Relaxed structures: Ga6As3P2Sb

A uniaxial stress strained Ga6As3P2Sb along [001]. Positive strain is tensile. Indices refer to the conventional cell of the ordered crystal (Cm). The atoms and the rest of the lattice relaxed, so that the only stress is the imposed one.

Ga6As3P2Sb (Cm), relaxed in r2SCAN (VASP):
{"group": "Cm", "cell": {"a": 6.945, "b": 12.038, "c": 7.006, "beta": 109.2}, "sites": [["As", "2a", 0.268, 0, 0.7955], ["As", "4b", 0.3913, 0.3349, 0.1752], ["Ga", "2a", 0.2875, 0.5, 0.3193], ["Ga", "2a", 0.3891, 0.5, 0.6897], ["Ga", "4b", 0.2636, 0.1784, 0.3181], ["Ga", "4b", 0.4023, 0.1755, 0.6904], ["P", "4b", 0.2737, 0.3348, 0.8201], ["Sb", "2a", 0.3935, 0, 0.1876]]}

Ga6As3P2Sb (Cm), +1% uniaxial strain along [001], relaxed in r2SCAN (VASP):
{"group": "Cm", "cell": {"a": 6.952, "b": 12.003, "c": 7.076, "beta": 109.61}, "sites": [["As", "2a", 0.232, 0.5, 0.2033], ["As", "4b", 0.1088, 0.1652, 0.8254], ["Ga", "2a", 0.1116, 0, 0.3107], ["Ga", "2a", 0.2115, 0, 0.6802], ["Ga", "4b", 0.0984, 0.3245, 0.31], ["Ga", "4b", 0.2357, 0.3216, 0.6815], ["P", "4b", 0.2264, 0.1653, 0.1794], ["Sb", "2a", 0.1064, 0.5, 0.8131]]}

Ga6As3P2Sb (Cm), +1% uniaxial strain along [001], relaxed in PBEsol (VASP):
{"group": "Cm", "cell": {"a": 6.933, "b": 11.97, "c": 7.064, "beta": 109.6}, "sites": [["As", "2a", 0.2324, 0.5, 0.2042], ["As", "4b", 0.1087, 0.1651, 0.8253], ["Ga", "2a", 0.1124, 0, 0.3107], ["Ga", "2a", 0.211, 0, 0.6795], ["Ga", "4b", 0.098, 0.3243, 0.3098], ["Ga", "4b", 0.2356, 0.3214, 0.681], ["P", "4b", 0.2267, 0.1652, 0.1804], ["Sb", "2a", 0.1063, 0.5, 0.8126]]}

Ga6As3P2Sb (Cm), +2% uniaxial strain along [001], relaxed in r2SCAN (VASP):
{"group": "Cm", "cell": {"a": 6.96, "b": 11.972, "c": 7.146, "beta": 110.03}, "sites": [["As", "2a", 0.2322, 0.5, 0.2024], ["As", "4b", 0.1087, 0.1653, 0.826], ["Ga", "2a", 0.1124, 0, 0.311], ["Ga", "2a", 0.2106, 0, 0.6798], ["Ga", "4b", 0.0992, 0.3245, 0.3102], ["Ga", "4b", 0.2349, 0.3216, 0.6813], ["P", "4b", 0.2266, 0.1653, 0.1789], ["Sb", "2a", 0.1063, 0.5, 0.8139]]}

Ga6As3P2Sb (Cm), +2% uniaxial strain along [001], relaxed in PBEsol (VASP):
{"group": "Cm", "cell": {"a": 6.933, "b": 11.937, "c": 7.134, "beta": 110.0}, "sites": [["As", "2a", 0.2333, 0.5, 0.2032], ["As", "4b", 0.1078, 0.1651, 0.826], ["Ga", "2a", 0.1144, 0, 0.3114], ["Ga", "2a", 0.2088, 0, 0.6789], ["Ga", "4b", 0.0999, 0.3243, 0.3103], ["Ga", "4b", 0.2335, 0.3214, 0.6802], ["P", "4b", 0.2277, 0.1652, 0.18], ["Sb", "2a", 0.1055, 0.5, 0.8135]]}

Ga6As3P2Sb (Cm), +3% uniaxial strain along [001], relaxed in r2SCAN (VASP):
{"group": "Cm", "cell": {"a": 6.967, "b": 11.944, "c": 7.217, "beta": 110.43}, "sites": [["As", "2a", 0.2322, 0.5, 0.2015], ["As", "4b", 0.1086, 0.1653, 0.8266], ["Ga", "2a", 0.1131, 0, 0.3114], ["Ga", "2a", 0.2099, 0, 0.6797], ["Ga", "4b", 0.0998, 0.3245, 0.3103], ["Ga", "4b", 0.2341, 0.3216, 0.681], ["P", "4b", 0.2267, 0.1653, 0.1784], ["Sb", "2a", 0.1063, 0.5, 0.8148]]}

Ga6As3P2Sb (Cm), +3% uniaxial strain along [001], relaxed in PBEsol (VASP):
{"group": "Cm", "cell": {"a": 6.94, "b": 11.9, "c": 7.204, "beta": 110.4}, "sites": [["As", "2a", 0.2329, 0.5, 0.2022], ["As", "4b", 0.1082, 0.1652, 0.8268], ["Ga", "2a", 0.1145, 0, 0.3116], ["Ga", "2a", 0.2083, 0, 0.6783], ["Ga", "4b", 0.1003, 0.3243, 0.3107], ["Ga", "4b", 0.2333, 0.3213, 0.6797], ["P", "4b", 0.2275, 0.1653, 0.1796], ["Sb", "2a", 0.1058, 0.5, 0.8142]]}

Ga6As3P2Sb (Cm), +3% uniaxial strain along [001], other dimensions held, relaxed in r2SCAN (VASP):
{"group": "Cm", "cell": {"a": 6.968, "b": 12.038, "c": 7.216, "beta": 109.72}, "sites": [["As", "2a", 0.2317, 0.5, 0.201], ["As", "4b", 0.1089, 0.1653, 0.8267], ["Ga", "2a", 0.1122, 0, 0.3112], ["Ga", "2a", 0.2107, 0, 0.6799], ["Ga", "4b", 0.0996, 0.3246, 0.3103], ["Ga", "4b", 0.2346, 0.3217, 0.6813], ["P", "4b", 0.2264, 0.1653, 0.1782], ["Sb", "2a", 0.1067, 0.5, 0.8148]]}

Ga6As3P2Sb (Cm), +3% uniaxial strain along [001], other dimensions held, relaxed in PBEsol (VASP):
{"group": "Cm", "cell": {"a": 6.949, "b": 12.005, "c": 7.204, "beta": 109.7}, "sites": [["As", "2a", 0.2323, 0.5, 0.2021], ["As", "4b", 0.1087, 0.1652, 0.8265], ["Ga", "2a", 0.1138, 0, 0.3114], ["Ga", "2a", 0.2095, 0, 0.6789], ["Ga", "4b", 0.0995, 0.3243, 0.3105], ["Ga", "4b", 0.2339, 0.3215, 0.6802], ["P", "4b", 0.2269, 0.1653, 0.1793], ["Sb", "2a", 0.1065, 0.5, 0.8146]]}
